Computed properties of Rb2LiLuCl6 (R-3m)

Rb2LiLuCl6 was derived from Cs2LiScCl6 (R-3m) by replacing Sc by Lu, then replacing Cs by Rb.

Structure relaxed by r2SCAN in the program VASP. Also run on that structure: the hybrid HSE06 (VASP). Relaxed separately: LDA (GPAW).

Computing times, on virtual CPUs of a shared server
Method | k-points | One run
r2SCAN (VASP) | 4×4×4 | not given
r2SCAN (GPAW) | 4×4×4 | 22 min on 8 CPUs
LDA (GPAW) | 4×4×4 | 6.9 min on 8 CPUs
r2SCAN+rVV10 (VASP) | 4×4×4 | not given
HSE06 (VASP) | 2×2×2 | not given
One run is the wall time to compute the 20-atom cell from scratch, at fixed geometry with those k-points, plus any analysis of its bands, orbitals and charges, which differs between methods.

The crystal is trigonal (R-3m). Its primitive cell in extended XYZ format, in Å:
20
Lattice="-3.6168 -6.2644 0 -3.6168 6.2644 0 3.6168 2.0881 -12.058" pbc="T T T"
Li 0 4.176 -9.265
Li -3.617 -2.088 -2.793
Cl -1.839 -1.062 -7.575
Cl 0 2.124 -7.575
Cl -1.778 5.203 -7.575
Cl -1.778 3.15 -4.483
Cl -3.617 -0.036 -4.483
Cl -1.839 -3.114 -4.483
Cl -1.812 -1.046 -1.488
Cl -3.617 -4.172 -1.488
Cl -5.421 -1.046 -1.488
Cl -1.805 3.134 -10.57
Cl 0 6.26 -10.57
Cl 1.805 3.134 -10.57
Lu 0 0 0
Lu 0 4.176 -6.029
Rb -3.617 2.088 -7.505
Rb 0 0 -4.553
Rb -3.617 2.088 -1.632
Rb 0 0 -10.426

Property | r2SCAN | HSE06 | LDA
Band gap (eV) | 5.86 | 6.65 | 4.95
Formation energy (eV/atom) | −2.387 | n/a | −2.291
Volume per atom (Å³) | 27.32 | n/a | 24.68
Harmonic-mean electron mass (m_e) | 1.067 | n/a | 0.837
Harmonic-mean hole mass (m_e) | 1.69 | n/a | 1.39

In r2SCAN the gap is direct; the valence edge is mainly Cl p; the conduction edge is mainly Lu d.

At 0 K, local-orbital WC in the program SIESTA finds it unstable, with imaginary vibration at the zone centre (down to 32i cm⁻¹).